Trigonal CoNiSi2Sb2 from first principles

This crystal was built from CoNiSi2As2 (R3m; itself made from NiSi2 by substitution) by replacing As by Sb.

VASP relaxed the cell in PBE, with PBE PAW potentials (Si, Co, Ni, Sb), a 450 eV cutoff, Gaussian smearing of 0.1 eV. A copy was also relaxed with the machine-learned potential MACE-MPA-0.

Computing times, on virtual CPUs of a shared server
Method | k-points | One run
PBE (VASP) | 11×11×11 | 2 min on 2 CPUs
MACE-MPA-0 | n/a | under 1 s on 1 CPU
One run is the wall time to compute the 6-atom cell from scratch, at fixed geometry with those k-points, plus any analysis of its bands, orbitals and charges, which differs between methods.

A machine-learned potential finds that this structure, once disturbed, distorts and gains at least 24 meV per atom. The density of states is a broadened average over interpolated bands, and can be 20% or more from the value at the Fermi level itself. The properties listed below are for a state with no moment on Co or Ni.

The crystal is trigonal, R3m (No. 160, hexagonal axes), with a = 4.268 Å, c = 19.724 Å. Its sites are Si 3a (0, 0, 0.3722), 3a (0, 0, 0.8757); Co 3a (0, 0, 0.9984); Ni 3a (0, 0, 0.4981); Sb 3a (0, 0, 0.1272), 3a (0, 0, 0.6284).

Property | PBE | MACE-MPA-0
Formation energy (eV/atom) | −0.045 | −0.067
Volume per atom (Å³) | 17.29 | 16.93
Bulk modulus (GPa) | n/a | 118
Density of states at E_F (states/eV per atom) | 0.50 | n/a

It has no band gap in PBE.

At 0 K, MACE-MPA-0 finds no imaginary vibration in a supercell of 24 atoms.